Relaxed structures: Sr2ScTaO6

Shear strain was applied to Sr2ScTaO6 between [001] and [100]. The strain is the decrease of the right angle between them, in hundredths of a radian. Indices refer to the conventional cell of the ordered crystal (Amm2). On the tetragonal axes of the simpler crystal in which Sc and Sr aren't told apart, [001] is of the type <110> and [100] is of the type <001>. Only the atoms relaxed in the strained cells.

Sr2ScTaO6 (Amm2), unstable to distortion according to a learned potential, relaxed in PBEsol (VASP):
{"group": "Amm2", "cell": {"a": 8.138, "b": 5.698, "c": 5.7}, "sites": [["O", "4c", 0.2614, 0, 0.5114], ["O", "4d", 0, 0.2498, 0.2552], ["O", "4e", 0.5, 0.2493, 0.7591], ["Sc", "2a", 0, 0, 0.5046], ["Sr", "4c", 0.2197, 0, 0.0004], ["Ta", "2b", 0.5, 0, 0.5012]]}
